Relaxed structures: Mo4S5SeTe2

In Mo4S5SeTe2, one Te atom in 4 (site 2 of 2) was replaced by Cl or Sb. All runs used one cell of 24 atoms, in which the atoms and the lattice relaxed.

Mo4S5SeTe2 (Pm), relaxed in HSE06+D3(BJ):
{"group": "Pm", "cell": {"a": 5.518, "b": 3.209, "c": 12.515, "beta": 92.29}, "sites": [["Mo", "1a", 0.1385, 0, 0.7607], ["Mo", "1a", 0.8583, 0, 0.237], ["Mo", "1b", 0.349, 0.5, 0.2374], ["Mo", "1b", 0.6537, 0.5, 0.7602], ["S", "1a", 0.1771, 0, 0.1145], ["S", "1a", 0.1978, 0, 0.3582], ["S", "1a", 0.8016, 0, 0.6388], ["S", "1a", 0.8221, 0, 0.8835], ["S", "1b", 0.676, 0.5, 0.1187], ["Se", "1b", 0.3257, 0.5, 0.8915], ["Te", "1b", 0.2984, 0.5, 0.6084], ["Te", "1b", 0.7019, 0.5, 0.391]]}

Cl substituting for Te (site 2 of 2) in Mo4S5SeTe2 (Pm), 1 in 4, relaxed in r2SCAN+D3(BJ):
24
Lattice="5.625 3.2512 0.0821 -5.625 3.2512 -0.0821 0.2065 3.2512 12.9299" pbc="T T T"
S -0.957 3.249 1.511
S 1.864 1.626 1.614
S 4.668 3.253 1.593
S 1.864 4.877 1.619
Mo -1.879 4.877 3.043
Mo 0.868 3.25 3.081
Mo 3.746 4.877 3.133
Mo 0.868 6.504 3.081
S -0.993 3.256 4.581
S -0.993 6.498 4.581
Te -3.806 4.877 4.951
Te 1.807 4.877 5.027
Te 4.042 4.877 7.983
Cl -1.659 4.877 8.119
S 1.205 3.272 8.278
S 1.205 6.481 8.278
Mo -3.574 4.877 9.738
Mo -0.623 3.307 9.801
Mo 2.06 4.877 9.841
Mo -0.623 6.447 9.801
S -4.463 6.48 11.287
S 1.162 6.525 11.37
Se -1.621 8.128 11.394
Se -1.69 4.877 11.453

Cl substituting for Te (site 2 of 2) in Mo4S5SeTe2 (Pm), 1 in 4, relaxed in rVV10:
24
Lattice="5.7072 3.3016 0.0957 -5.7072 3.3016 -0.0957 0.2394 3.3016 13.0253" pbc="T T T"
S -0.968 3.3 1.504
S 1.895 1.651 1.616
S 4.739 3.304 1.6
S 1.894 4.952 1.622
Mo 0.88 3.3 3.1
Mo -1.906 4.952 3.057
Mo 0.88 6.605 3.1
Mo 3.801 4.952 3.16
S -1.011 3.306 4.619
S -1.011 6.599 4.619
Te -3.866 4.952 4.999
Te 1.827 4.952 5.089
Te 4.137 4.952 8.029
Cl -1.652 4.952 8.145
S 1.256 3.325 8.335
S 1.256 6.58 8.335
Mo -3.591 4.952 9.803
Mo -0.604 3.364 9.875
Mo 2.121 4.952 9.922
Mo -0.604 6.541 9.875
S -4.501 6.579 11.374
S 1.206 6.628 11.469
Se -1.617 8.254 11.496
Se -1.687 4.952 11.56

Cl substituting for Te (site 2 of 2) in Mo4S5SeTe2 (Pm), 1 in 4, relaxed in HSE06+D3(BJ):
24
Lattice="5.4852 3.1844 0.0752 -5.4852 3.1844 -0.0752 0.1923 3.1844 12.4696" pbc="T T T"
S -0.934 3.182 1.416
S 1.814 1.592 1.496
S 4.551 3.187 1.492
S 1.815 4.777 1.508
Mo -1.839 4.777 2.943
Mo 0.853 3.183 2.978
Mo 3.648 4.777 3.028
Mo 0.853 6.371 2.978
S -0.969 3.191 4.485
S -0.969 6.362 4.485
Te -3.716 4.777 4.85
Te 1.756 4.777 4.924
Te 3.939 4.777 7.611
Cl -1.62 4.777 7.721
S 1.166 3.206 7.93
S 1.166 6.347 7.93
Mo -0.662 3.281 9.443
Mo -3.432 4.777 9.385
Mo -0.662 6.272 9.443
Mo 2.023 4.777 9.482
S -4.365 6.341 10.919
S 1.12 6.397 10.994
Se -1.574 7.961 11.042
Se -1.657 4.777 11.15

Sb substituting for Te (site 2 of 2) in Mo4S5SeTe2 (Pm), 1 in 4, relaxed in r2SCAN+D3(BJ):
24
Lattice="5.6485 3.2572 0.127 -5.6485 3.2572 -0.127 0.3095 3.2572 12.9837" pbc="T T T"
S -0.965 3.259 1.497
S 1.866 1.629 1.633
S 4.684 3.256 1.624
S 1.863 4.886 1.631
Mo -1.905 4.886 3.023
Mo 0.853 3.256 3.082
Mo 3.742 4.886 3.143
Mo 0.853 6.515 3.082
S -1.027 3.255 4.552
S -1.027 6.517 4.552
Te -3.86 4.886 4.916
Te 1.788 4.886 5.038
Sb -1.507 4.886 7.855
Te 4.162 4.886 8.07
S 1.344 3.255 8.399
S 1.344 6.516 8.399
Mo -3.446 4.886 9.817
Mo -0.518 3.282 9.892
Mo 2.19 4.886 9.927
Mo -0.518 6.49 9.892
S -4.367 6.522 11.335
Se -1.557 4.886 11.503
S 1.281 6.506 11.462
Se -1.558 8.143 11.477

Sb substituting for Te (site 2 of 2) in Mo4S5SeTe2 (Pm), 1 in 4, relaxed in rVV10:
24
Lattice="5.7217 3.3081 0.1397 -5.7217 3.3081 -0.1397 0.3397 3.3081 13.1183" pbc="T T T"
S -0.976 3.309 1.498
S 1.89 1.654 1.643
S 4.746 3.307 1.638
S 1.887 4.962 1.641
Mo -1.932 4.962 3.046
Mo 0.863 3.307 3.111
Mo 0.863 6.617 3.111
Mo 3.788 4.962 3.178
S -1.046 3.305 4.598
S -1.046 6.619 4.598
Te -3.918 4.962 4.976
Te 1.803 4.962 5.111
Sb -1.487 4.962 7.904
Te 4.251 4.962 8.132
S 1.392 3.308 8.487
S 1.392 6.616 8.487
Mo -3.457 4.962 9.919
Mo -0.505 3.328 9.997
Mo 2.257 4.962 10.038
Mo -0.505 6.596 9.997
S -4.401 6.623 11.453
Se -1.552 4.962 11.643
S 1.321 6.609 11.593
Se -1.553 8.27 11.621

Sb substituting for Te (site 2 of 2) in Mo4S5SeTe2 (Pm), 1 in 4, relaxed in HSE06+D3(BJ):
24
Lattice="5.5307 3.1825 0.1159 -5.5307 3.1825 -0.1159 0.2892 3.1825 12.4697" pbc="T T T"
S -0.939 3.183 1.396
S 1.831 1.591 1.511
S 4.592 3.182 1.512
S 1.828 4.774 1.51
Mo -1.865 4.774 2.917
Mo 0.847 3.181 2.97
Mo 3.664 4.774 3.028
Mo 0.847 6.366 2.97
S -0.997 3.181 4.445
S -0.997 6.366 4.445
Te -3.774 4.774 4.813
Te 1.753 4.774 4.925
Sb -1.497 4.774 7.453
Te 4.061 4.774 7.633
S 1.296 3.181 7.999
S 1.296 6.366 7.999
Mo -3.391 4.774 9.424
Mo -0.537 3.197 9.489
Mo 2.147 4.774 9.52
Mo -0.537 6.351 9.489
S -4.304 6.376 10.938
Se -1.539 4.774 11.105
S 1.227 6.354 11.054
Se -1.54 7.956 11.091
